In2TeP (Ama2)

In2TeP was built from In2TeS (Fmmm; itself made from InTe by substitution) by rearranging the S and Te atoms into a pattern of space group Ama2, then replacing S by P.

The geometry is from LDA (VASP, 520 eV cutoff) under symmetry constraints.

Computing times, on virtual CPUs of a shared server
Method | k-points | One run
LDA (VASP) | 5×4×4 | 2.4 min on 6 CPUs
One run is the wall time to compute the 16-atom cell from scratch, at fixed geometry with those k-points, plus any analysis of its bands, orbitals and charges, which differs between methods.

An atom moved by 0.9 Å as the cell relaxed, so its bonds may not be those that it was built with. A machine-learned potential finds that this structure, once disturbed, distorts and gains at least 76 meV per atom. The density of states is a broadened average over interpolated bands, and can be 20% or more from the value at the Fermi level itself.

The crystal is orthorhombic (Ama2). Its primitive cell in extended XYZ format, in Å:
16
Lattice="6.9523 0 0 0 5.4956 5.3482 0 -5.4956 5.3482" pbc="T T T"
P 3.476 0.602 2.006
P 0 -0.602 7.355
P 3.476 -1.758 5.012
P 0 -3.737 5.012
Te 3.476 -0.451 8.582
Te 0 0.451 3.234
Te 0 3.168 5.98
Te 3.476 2.328 5.98
In 1.738 -2.748 3.155
In 5.214 -2.748 7.053
In 5.214 -2.748 3.155
In 1.738 -2.748 7.053
In 1.786 -0.148 0.15
In 5.262 0.148 5.498
In 5.166 -0.148 0.15
In 1.69 0.148 5.498

Property | LDA
Volume per atom (Å³) | 25.54
Density of states within 0.4 eV of E_F (states/eV per atom) | 0.27

It has no band gap in LDA, and the states at the Fermi level are mainly In s, Te p and P p. The machine-learned potential MACE-MPA-0 has no result, as it relaxes the crystal to another structure.